Relaxed structures: MgAlNO

The amount of Ga in MgAlNO was varied, by putting it in place of one Al atom in cells of 64, 32 and 16 atoms. In each cell the atoms and the lattice relaxed.

Ga substituting for Al in MgAlNO (Pca21), 6.25% Ga, relaxed in HSE06:
64
Lattice="5.5268 6.356 5.0653 -5.5282 6.3575 5.065 5.5285 -6.3574 5.0652" pbc="T T T"
Mg 2.303 0.859 2.526
Al 2.285 -2.45 2.566
Al -0.482 2.445 2.58
O 3.129 -0.876 3.039
O 0.371 0.875 3.052
N 3.308 2.472 3.229
N 0.539 3.879 3.222
Mg 3.214 -0.848 5.059
Mg 0.46 0.854 5.062
Al 3.245 2.449 5.098
Al 0.477 3.906 5.095
Mg -2.308 5.5 5.059
Mg 3.225 5.505 5.062
O 5.12 -0.823 5.592
O 2.387 0.884 5.578
O -0.374 5.478 5.57
O 5.159 5.475 5.577
N -0.544 2.473 5.748
N 2.227 3.882 5.747
N 4.966 -3.929 5.779
N 2.226 -2.477 5.759
N 4.986 2.484 5.762
N -3.305 3.88 5.761
Al 2.285 -2.451 7.631
Al 7.82 -2.451 7.645
Mg 5.065 -0.852 7.589
Mg 2.306 0.856 7.592
Mg 7.83 0.853 7.593
Al -0.485 2.446 7.614
Al 5.052 2.451 7.631
Al 2.296 3.907 7.613
Mg -0.467 5.513 7.587
Mg 5.073 5.5 7.593
Mg 2.303 7.212 7.59
Al -0.477 8.808 7.631
O 3.128 -0.879 8.113
O 8.664 -0.876 8.116
O 0.368 0.88 8.104
O 5.898 0.881 8.112
O 3.135 5.479 8.103
O 0.371 7.237 8.107
N 0.54 3.884 8.235
N 3.304 2.479 8.291
N 8.832 2.477 8.291
N 6.068 3.879 8.295
N 3.297 8.833 8.295
N 0.538 10.238 8.293
Mg 0.46 0.84 10.119
Mg 5.986 0.85 10.123
Mg 3.23 5.51 10.12
Mg 0.454 7.223 10.126
Al 3.256 2.446 10.162
Al 8.76 2.445 10.161
Ga 0.492 3.874 10.15
Al 6.008 3.903 10.165
Al 3.236 8.807 10.163
Al 0.477 10.263 10.164
O 2.394 0.88 10.637
O 7.915 0.875 10.639
O 5.162 5.477 10.641
O 2.392 7.235 10.641
N 4.996 2.471 10.825
N 2.271 3.883 10.842
Mg 5.068 5.499 12.656

Ga substituting for Al in MgAlNO (Pca21), 6.25% Ga, relaxed in PBEsol:
64
Lattice="5.5444 6.3737 5.0775 -5.5441 6.3743 5.0764 5.5451 -6.3757 5.0791" pbc="T T T"
Mg 2.31 0.862 2.533
Al 2.293 -2.457 2.572
Al -0.482 2.452 2.587
O 3.139 -0.877 3.047
O 0.373 0.876 3.059
N 3.318 2.479 3.236
N 0.542 3.891 3.232
Mg 3.224 -0.853 5.073
Mg 0.461 0.856 5.076
Al 3.255 2.455 5.11
Al 0.478 3.917 5.109
Mg -2.314 5.513 5.072
Mg 3.235 5.519 5.075
O 5.136 -0.823 5.604
O 2.395 0.884 5.591
O -0.375 5.494 5.585
O 5.174 5.491 5.591
N 4.981 -3.94 5.794
N 2.231 -2.483 5.774
N -0.545 2.48 5.762
N 5.002 2.49 5.777
N -3.315 3.891 5.774
N 2.233 3.892 5.761
Mg 5.082 -0.858 7.608
Mg 2.314 0.858 7.612
Mg 7.855 0.856 7.614
Al -0.485 2.45 7.632
Al 2.305 3.917 7.632
Mg -0.467 5.526 7.608
Mg 5.09 5.514 7.613
Mg 2.312 7.233 7.609
Al -0.477 8.832 7.649
Al 2.293 -2.458 7.65
Al 7.843 -2.458 7.666
Al 5.068 2.457 7.651
O 3.14 -0.88 8.132
O 8.691 -0.877 8.136
O 0.371 0.879 8.124
O 5.917 0.88 8.132
O 3.147 5.495 8.123
O 0.375 7.256 8.125
N 3.315 2.484 8.311
N 8.86 2.483 8.311
N 0.544 3.893 8.254
N 6.088 3.89 8.314
N 3.309 8.856 8.313
N 0.542 10.267 8.31
Mg 0.462 0.843 10.145
Mg 3.239 5.523 10.145
Mg 0.458 7.242 10.15
Mg 6.004 0.853 10.15
Al 3.267 2.45 10.187
Al 8.786 2.453 10.187
Ga 0.496 3.882 10.173
Al 6.026 3.914 10.189
Al 3.247 8.831 10.186
Al 0.48 10.29 10.187
O 2.401 0.879 10.663
O 7.94 0.875 10.666
O 5.176 5.493 10.667
O 2.4 7.253 10.667
N 5.011 2.478 10.852
N 2.278 3.892 10.868
Mg 5.085 5.513 12.688

Ga substituting for Al in MgAlNO (Pca21), 6.25% Ga, relaxed in r2SCAN:
64
Lattice="5.5316 6.3605 5.0707 -5.5323 6.3615 5.0704 5.5327 -6.3621 5.0715" pbc="T T T"
Mg 2.305 0.858 2.531
Al 2.285 -2.452 2.567
Al -0.483 2.447 2.582
O 3.132 -0.877 3.044
O 0.372 0.876 3.057
N 3.309 2.475 3.232
N 0.538 3.882 3.226
Mg 3.217 -0.848 5.066
Mg 0.46 0.852 5.07
Al 3.248 2.451 5.101
Al 0.479 3.909 5.1
Mg -2.309 5.505 5.066
Mg 3.228 5.51 5.069
O 5.125 -0.825 5.599
O 2.389 0.884 5.585
O -0.374 5.481 5.579
O 5.162 5.479 5.585
N 4.971 -3.931 5.785
N 2.228 -2.479 5.765
N -0.542 2.476 5.754
N 4.992 2.485 5.768
N -3.306 3.882 5.766
N 2.229 3.884 5.754
Al 2.286 -2.452 7.638
Mg 5.07 -0.853 7.598
Mg 2.309 0.854 7.602
Mg 7.837 0.852 7.603
Al -0.487 2.446 7.621
Al 5.054 2.452 7.638
Al 2.298 3.91 7.621
Mg -0.466 5.518 7.598
Mg 5.078 5.506 7.603
Mg 2.306 7.216 7.599
Al -0.478 8.814 7.637
Al 7.823 -2.452 7.653
O 3.132 -0.88 8.123
O 8.672 -0.877 8.126
O 0.37 0.88 8.115
O 5.903 0.881 8.123
O 3.14 5.482 8.113
O 0.373 7.243 8.117
N 0.54 3.885 8.244
N 3.306 2.48 8.299
N 8.838 2.479 8.299
N 6.072 3.881 8.303
N 3.299 8.839 8.302
N 0.538 10.244 8.3
Mg 0.461 0.84 10.132
Mg 5.99 0.849 10.136
Mg 3.231 5.515 10.132
Mg 0.455 7.225 10.137
Al 3.26 2.445 10.171
Al 8.768 2.448 10.171
Ga 0.495 3.875 10.159
Al 6.014 3.907 10.174
Al 3.241 8.813 10.172
Al 0.48 10.27 10.172
O 2.395 0.88 10.651
O 7.921 0.876 10.653
O 5.164 5.48 10.654
O 2.393 7.24 10.655
N 5 2.474 10.836
N 2.274 3.884 10.853
Mg 5.072 5.504 12.672

Ga substituting for Al in MgAlNO (Pca21), 12.5% Ga, relaxed in HSE06:
32
Lattice="-5.5333 0.0016 -5.076 5.5326 -0.0011 -5.0753 0.0012 -6.3623 -5.0753" pbc="T T T"
Al -0.48 -3.913 -12.641
O 0.373 -5.484 -12.171
Mg 0.46 -5.505 -10.157
Al -2.278 -3.913 -10.119
Al 3.239 -3.916 -10.121
Al 0.48 -2.453 -10.12
O -3.145 -5.473 -9.638
O 2.392 -5.486 -9.639
O -0.369 -0.882 -9.644
N -0.536 -3.885 -9.464
N 2.23 -2.479 -9.466
Mg -3.226 -5.504 -7.62
Mg 2.305 -5.504 -7.62
Al -0.482 -3.915 -7.596
Al -3.239 -2.45 -7.566
Al 2.298 -2.452 -7.597
Mg -0.467 -0.846 -7.625
O 0.371 -5.478 -7.097
O -2.399 -0.872 -7.095
O 3.133 -0.88 -7.101
N 0.541 -2.475 -6.973
N -2.219 -3.885 -6.915
N 3.303 -3.882 -6.914
N -4.991 -2.478 -6.919
Mg 0.46 -5.518 -5.085
Ga 0.494 -2.485 -5.056
Mg -2.312 -0.844 -5.079
Mg 3.231 -0.85 -5.087
O -0.407 -0.824 -4.542
N -0.563 -3.93 -4.357
N 2.273 -2.475 -4.359
Mg -0.459 -0.853 -2.546

Ga substituting for Al in MgAlNO (Pca21), 12.5% Ga, relaxed in PBEsol:
32
Lattice="-5.5493 0.0016 -5.0889 5.5479 0.0001 -5.0874 0.0002 -6.3783 -5.0871" pbc="T T T"
Al -0.481 -3.921 -12.672
O 0.374 -5.497 -12.201
Mg 0.461 -5.517 -10.181
Al -2.287 -3.923 -10.145
Al 3.247 -3.923 -10.145
Al 0.479 -2.457 -10.143
O -3.155 -5.489 -9.662
O 2.398 -5.499 -9.662
O -0.373 -0.881 -9.666
N -0.54 -3.894 -9.487
N 2.234 -2.483 -9.489
Mg -3.235 -5.517 -7.638
Mg 2.31 -5.517 -7.637
Al -0.484 -3.926 -7.614
Al -3.25 -2.456 -7.585
Al 2.305 -2.457 -7.615
Mg -0.469 -0.847 -7.641
O 0.371 -5.494 -7.114
O -2.406 -0.873 -7.114
O 3.143 -0.879 -7.119
N 0.542 -2.481 -6.989
N -2.227 -3.895 -6.932
N 3.312 -3.892 -6.931
N -5.006 -2.483 -6.935
Mg 0.46 -5.531 -5.095
Ga 0.495 -2.493 -5.07
Mg 3.238 -0.852 -5.098
Mg -2.319 -0.848 -5.092
O -0.408 -0.826 -4.556
N -0.565 -3.937 -4.368
N 2.276 -2.481 -4.371
Mg -0.459 -0.857 -2.553

Ga substituting for Al in MgAlNO (Pca21), 12.5% Ga, relaxed in r2SCAN:
32
Lattice="-5.5355 0.0017 -5.0813 5.5347 -0.0007 -5.0804 0.001 -6.3644 -5.0802" pbc="T T T"
Al -0.481 -3.913 -12.656
O 0.373 -5.484 -12.181
Mg 0.46 -5.508 -10.166
Al -2.278 -3.914 -10.132
Al 3.241 -3.916 -10.133
Al 0.481 -2.453 -10.132
O -0.37 -0.882 -9.652
O -3.146 -5.475 -9.647
O 2.393 -5.486 -9.647
N -0.536 -3.885 -9.474
N 2.231 -2.479 -9.476
Mg -3.228 -5.507 -7.627
Mg 2.305 -5.508 -7.626
Al -0.484 -3.917 -7.606
Al -3.242 -2.451 -7.576
Al 2.298 -2.452 -7.606
Mg -0.467 -0.843 -7.631
O 0.371 -5.48 -7.103
O -2.4 -0.873 -7.101
O 3.135 -0.88 -7.107
N 0.54 -2.475 -6.981
N -2.222 -3.886 -6.923
N 3.303 -3.883 -6.922
N -4.994 -2.479 -6.926
Mg 0.46 -5.521 -5.089
Ga 0.495 -2.487 -5.064
Mg -2.313 -0.844 -5.084
Mg 3.231 -0.848 -5.091
O -0.408 -0.825 -4.546
N -0.563 -3.931 -4.362
N 2.275 -2.476 -4.364
Mg -0.459 -0.853 -2.547

Ga substituting for Al in MgAlNO (Pca21), 25% Ga, relaxed in HSE06:
16
Lattice="0.0006 -0.0004 5.0939 5.543 -0.0028 0.0006 -0.0032 6.3739 -0.0005" pbc="T T T"
Al 3.253 2.445 0.03
Ga 0.494 3.885 0.019
O 2.387 0.886 0.517
O 5.134 5.541 0.533
N 4.982 2.433 0.715
N 2.279 3.893 0.709
Mg 2.306 0.86 2.539
Mg 5.073 5.526 2.533
Al 5.057 2.444 2.579
Al 2.307 3.919 2.578
O 0.372 0.885 3.073
O 3.134 5.497 3.069
N 0.542 3.892 3.19
N 3.313 2.482 3.253
Mg 0.459 0.847 5.084
Mg 3.23 5.532 5.085

Ga substituting for Al in MgAlNO (Pca21), 25% Ga, relaxed in PBEsol:
16
Lattice="0.0012 -0.0015 5.1065 5.5572 -0.0017 0.0014 -0.0019 6.3888 -0.0019" pbc="T T T"
Al 3.26 2.452 0.029
Ga 0.496 3.893 0.017
O 2.394 0.888 0.518
O 5.148 5.556 0.534
N 4.995 2.443 0.716
N 2.282 3.903 0.71
Mg 2.313 0.862 2.545
Mg 5.088 5.538 2.54
Al 5.072 2.45 2.587
Al 2.313 3.928 2.585
O 0.375 0.885 3.079
O 3.144 5.511 3.075
N 0.544 3.901 3.2
N 3.323 2.487 3.26
Mg 0.462 0.849 5.097
Mg 3.239 5.542 5.096

Ga substituting for Al in MgAlNO (Pca21), 25% Ga, relaxed in r2SCAN:
16
Lattice="0.0008 -0.0008 5.099 5.5448 -0.0025 0.0008 -0.0029 6.3753 -0.001" pbc="T T T"
Al 3.254 2.446 0.027
Ga 0.495 3.884 0.016
O 2.388 0.887 0.519
O 5.136 5.543 0.535
N 4.983 2.434 0.715
N 2.281 3.893 0.71
Mg 2.307 0.858 2.542
Mg 5.075 5.529 2.537
Al 5.058 2.445 2.581
Al 2.307 3.919 2.579
O 0.373 0.886 3.077
O 3.136 5.497 3.073
N 0.542 3.893 3.192
N 3.314 2.482 3.255
Mg 0.461 0.845 5.09
Mg 3.231 5.534 5.09
